Relaxed structures: Y2Ti2O5S2

Films of Y2Ti2O5S2 with (101) faces were cut to different thicknesses. Each has the bulk's composition, and bare surfaces. Indices refer to the conventional cell of the ordered crystal (I4/mmm). The in-plane lattice was held at the bulk's, and all atoms relaxed.

Y2Ti2O5S2 (I4/mmm), relaxed in HSE06:
{"group": "I4/mmm", "cell": {"a": 3.756, "c": 22.879}, "sites": [["O", "2a", 0, 0, 0], ["O", "8g", 0, 0.5, 0.0989], ["S", "4e", 0, 0, 0.2047], ["Ti", "4e", 0, 0, 0.0782], ["Y", "4e", 0, 0, 0.334]]}

Y2Ti2O5S2 (I4/mmm), relaxed in r2SCAN:
{"group": "I4/mmm", "cell": {"a": 3.77, "c": 22.961}, "sites": [["O", "2a", 0, 0, 0], ["O", "8g", 0, 0.5, 0.0991], ["S", "4e", 0, 0, 0.2047], ["Ti", "4e", 0, 0, 0.0783], ["Y", "4e", 0, 0, 0.3339]]}

Y2Ti2O5S2 (I4/mmm), relaxed in r2SCAN+rVV10:
{"group": "I4/mmm", "cell": {"a": 3.761, "c": 22.888}, "sites": [["O", "2a", 0, 0, 0], ["O", "8g", 0, 0.5, 0.0993], ["S", "4e", 0, 0, 0.205], ["Ti", "4e", 0, 0, 0.0784], ["Y", "4e", 0, 0, 0.3337]]}

The (101) surface of Y2Ti2O5S2 (I4/mmm), 3.7 Å film, relaxed in HSE06:
11
Lattice="3.7564 0 0 -1.8782 11.5941 0 0 0 15.9618" pbc="T T F"
S 1.878 5.779 6.462
O 0 8.971 6.882
O 0 2.249 7.341
Ti 1.878 9.29 7.349
Y 1.878 3.556 7.909
O 1.878 10.977 7.981
Y 0 6.803 8.052
Ti 0 1.069 8.612
O 1.878 8.11 8.621
O 1.878 1.388 9.08
S 0 4.58 9.5

The (101) surface of Y2Ti2O5S2 (I4/mmm), 3.7 Å film, relaxed in PBEsol:
11
Lattice="3.7531 0 0 -1.8766 11.499 0 0 0 15.9618" pbc="T T F"
S 1.877 5.88 6.534
O 0 8.84 7.003
O 0 2.246 7.172
Ti 1.877 9.157 7.442
Y 1.877 3.525 7.744
O 1.877 10.887 7.981
Y 0 6.749 8.217
Ti 0 1.117 8.52
O 1.877 8.028 8.789
O 1.877 1.434 8.959
S 0 4.394 9.428

The (101) surface of Y2Ti2O5S2 (I4/mmm), 3.7 Å film, relaxed in r2SCAN:
11
Lattice="3.7696 0 0 -1.8848 11.6361 0 0 0 15.9618" pbc="T T F"
S 1.885 5.817 6.468
O 0 8.995 6.892
O 0 2.264 7.317
Ti 1.885 9.317 7.356
Y 1.885 3.567 7.888
O 1.885 11.016 7.981
Y 0 6.83 8.074
Ti 0 1.08 8.606
O 1.885 8.133 8.645
O 1.885 1.401 9.07
S 0 4.579 9.493

The (101) surface of Y2Ti2O5S2 (I4/mmm), 3.7 Å film, relaxed in r2SCAN+rVV10:
11
Lattice="3.7613 0 0 -1.8807 11.5975 0 0 0 15.9618" pbc="T T F"
S 1.881 5.84 6.483
O 0 8.951 6.924
O 0 2.255 7.272
Ti 1.881 9.272 7.381
Y 1.881 3.554 7.841
O 1.881 10.98 7.981
Y 0 6.808 8.121
Ti 0 1.09 8.581
O 1.881 8.107 8.689
O 1.881 1.411 9.038
S 0 4.522 9.479

The (101) surface of Y2Ti2O5S2 (I4/mmm), 7.4 Å film, relaxed in HSE06:
22
Lattice="3.7564 0 0 -1.8782 11.5941 0 0 0 19.6646" pbc="T T F"
O 0 2.277 6.672
S 1.878 6.257 6.976
Y 1.878 3.505 7.122
O 0 8.883 7.447
Ti 1.878 9.242 7.748
O 1.878 11.045 7.835
Ti 0 1.23 8.208
O 1.878 1.617 8.45
Y 0 6.877 8.858
S 0 3.962 9.017
O 1.878 8.483 9.351
O 0 1.259 10.313
S 1.878 5.779 10.648
Y 1.878 2.865 10.807
O 0 8.125 11.215
Ti 1.878 8.511 11.457
O 1.878 10.291 11.829
Ti 0 0.499 11.916
O 1.878 0.859 12.217
Y 0 6.237 12.543
S 0 3.484 12.689
O 1.878 7.464 12.993

The (101) surface of Y2Ti2O5S2 (I4/mmm), 7.4 Å film, relaxed in PBEsol:
22
Lattice="3.7531 0 0 -1.8766 11.499 0 0 0 19.6646" pbc="T T F"
O 0 2.318 6.632
Y 1.877 3.529 7.104
S 1.877 6.308 7.052
O 0 8.798 7.506
Ti 1.877 9.109 7.771
O 1.877 10.951 7.768
Ti 0 1.219 8.152
O 1.877 1.648 8.423
S 0 3.991 8.984
Y 0 6.853 8.971
O 1.877 8.419 9.425
O 0 1.243 10.24
Y 1.877 2.808 10.694
S 1.877 5.671 10.681
O 0 8.013 11.241
Ti 1.877 8.443 11.513
Ti 0 0.552 11.894
O 1.877 10.21 11.896
O 1.877 0.863 12.159
S 0 3.353 12.613
Y 0 6.133 12.561
O 1.877 7.344 13.033

The (101) surface of Y2Ti2O5S2 (I4/mmm), 7.4 Å film, relaxed in r2SCAN:
22
Lattice="3.7696 0 0 -1.8848 11.6361 0 0 0 19.6646" pbc="T T F"
O 0 2.29 6.649
S 1.885 6.296 6.98
Y 1.885 3.525 7.103
O 0 8.912 7.453
Ti 1.885 9.266 7.747
O 1.885 11.084 7.829
Ti 0 1.234 8.195
O 1.885 1.633 8.446
Y 0 6.909 8.878
S 0 3.986 8.999
O 1.885 8.505 9.364
O 0 1.272 10.301
S 1.885 5.79 10.666
Y 1.885 2.868 10.787
O 0 8.144 11.219
Ti 1.885 8.543 11.47
O 1.885 10.329 11.836
Ti 0 0.511 11.918
O 1.885 0.864 12.211
Y 0 6.252 12.562
S 0 3.481 12.684
O 1.885 7.486 13.016

The (101) surface of Y2Ti2O5S2 (I4/mmm), 7.4 Å film, relaxed in r2SCAN+rVV10:
22
Lattice="3.7613 0 0 -1.8807 11.5975 0 0 0 19.6646" pbc="T T F"
O 0 2.291 6.642
S 1.881 6.303 6.996
Y 1.881 3.526 7.096
O 0 8.883 7.472
Ti 1.881 9.224 7.756
O 1.881 11.046 7.82
Ti 0 1.229 8.187
O 1.881 1.64 8.444
Y 0 6.892 8.907
S 0 3.989 8.989
O 1.881 8.478 9.381
O 0 1.266 10.283
S 1.881 5.756 10.676
Y 1.881 2.853 10.758
O 0 8.105 11.221
Ti 1.881 8.515 11.478
O 1.881 10.295 11.844
Ti 0 0.52 11.909
O 1.881 0.861 12.193
Y 0 6.218 12.569
S 0 3.441 12.669
O 1.881 7.453 13.022

The (101) surface of Y2Ti2O5S2 (I4/mmm), 11.1 Å film, relaxed in HSE06:
33
Lattice="3.7564 0 0 -1.8782 11.5941 0 0 0 23.3675" pbc="T T F"
O 0 2.336 6.641
Y 1.878 3.551 7.078
S 1.878 6.4 7.083
O 0 8.901 7.5
Ti 1.878 9.173 7.742
O 1.878 11.035 7.711
Ti 0 1.171 8.134
O 1.878 1.667 8.375
S 0 4.097 8.973
Y 0 6.91 9.037
O 1.878 8.516 9.396
O 0 1.242 10.169
Y 1.878 2.743 10.533
S 1.878 5.853 10.893
O 0 8.18 11.281
Ti 1.878 8.587 11.454
O 1.878 10.359 11.684
Ti 0 0.536 11.914
O 1.878 0.944 12.087
S 0 3.271 12.475
Y 0 6.381 12.835
O 1.878 7.881 13.199
O 0 0.608 13.971
Y 1.878 2.214 14.33
S 1.878 5.027 14.394
O 0 7.457 14.993
Ti 1.878 7.953 15.234
Ti 1.878 11.545 15.626
O 1.878 9.683 15.657
O 1.878 0.223 15.868
S 0 2.724 16.284
Y 0 5.573 16.289
O 1.878 6.788 16.727

The (101) surface of Y2Ti2O5S2 (I4/mmm), 11.1 Å film, relaxed in PBEsol:
33
Lattice="3.7531 0 0 -1.8766 11.499 0 0 0 23.3675" pbc="T T F"
O 0 2.366 6.625
Y 1.877 3.563 7.081
S 1.877 6.383 7.117
O 0 8.818 7.515
Ti 1.877 9.07 7.746
O 1.877 10.95 7.692
Ti 0 1.186 8.118
O 1.877 1.686 8.372
S 0 4.097 8.972
Y 0 6.876 9.089
O 1.877 8.433 9.425
O 0 1.259 10.153
Y 1.877 2.754 10.518
S 1.877 5.767 10.904
O 0 8.078 11.283
Ti 1.877 8.493 11.47
O 1.877 10.274 11.684
Ti 0 0.556 11.898
O 1.877 0.971 12.084
S 0 3.283 12.463
Y 0 6.295 12.85
O 1.877 7.79 13.215
O 0 0.616 13.943
Y 1.877 2.173 14.279
S 1.877 4.952 14.396
O 0 7.363 14.995
Ti 1.877 7.863 15.25
Ti 1.877 11.478 15.622
O 1.877 9.599 15.675
O 1.877 0.231 15.853
S 0 2.666 16.25
Y 0 5.486 16.287
O 1.877 6.683 16.743

The (101) surface of Y2Ti2O5S2 (I4/mmm), 11.1 Å film, relaxed in r2SCAN:
33
Lattice="3.7696 0 0 -1.8848 11.6361 0 0 0 23.3675" pbc="T T F"
O 0 2.347 6.612
Y 1.885 3.568 7.054
S 1.885 6.43 7.071
O 0 8.932 7.496
Ti 1.885 9.202 7.733
O 1.885 11.073 7.699
Ti 0 1.179 8.118
O 1.885 1.68 8.362
S 0 4.114 8.952
Y 0 6.939 9.039
O 1.885 8.535 9.399
O 0 1.254 10.158
Y 1.885 2.761 10.523
S 1.885 5.867 10.896
O 0 8.201 11.281
Ti 1.885 8.615 11.458
O 1.885 10.396 11.684
Ti 0 0.541 11.91
O 1.885 0.955 12.086
S 0 3.29 12.471
Y 0 6.396 12.844
O 1.885 7.903 13.209
O 0 0.621 13.969
Y 1.885 2.217 14.329
S 1.885 5.043 14.415
O 0 7.477 15.006
Ti 1.885 7.978 15.25
Ti 1.885 11.591 15.635
O 1.885 9.72 15.669
O 1.885 0.225 15.871
S 0 2.727 16.296
Y 0 5.589 16.314
O 1.885 6.81 16.756

The (101) surface of Y2Ti2O5S2 (I4/mmm), 11.1 Å film, relaxed in r2SCAN+rVV10:
33
Lattice="3.7613 0 0 -1.8807 11.5975 0 0 0 23.3675" pbc="T T F"
O 0 2.347 6.614
Y 1.881 3.567 7.055
S 1.881 6.418 7.08
O 0 8.901 7.51
Ti 1.881 9.168 7.741
O 1.881 11.038 7.705
Ti 0 1.181 8.122
O 1.881 1.682 8.366
S 0 4.107 8.955
Y 0 6.919 9.055
O 1.881 8.504 9.41
O 0 1.255 10.158
Y 1.881 2.761 10.521
S 1.881 5.837 10.9
O 0 8.167 11.282
Ti 1.881 8.583 11.46
O 1.881 10.362 11.684
Ti 0 0.543 11.908
O 1.881 0.96 12.086
S 0 3.29 12.468
Y 0 6.366 12.846
O 1.881 7.872 13.209
O 0 0.622 13.958
Y 1.881 2.207 14.313
S 1.881 5.02 14.413
O 0 7.445 15.001
Ti 1.881 7.945 15.246
Ti 1.881 11.556 15.626
O 1.881 9.686 15.663
O 1.881 0.226 15.858
S 0 2.708 16.288
Y 0 5.559 16.313
O 1.881 6.779 16.754
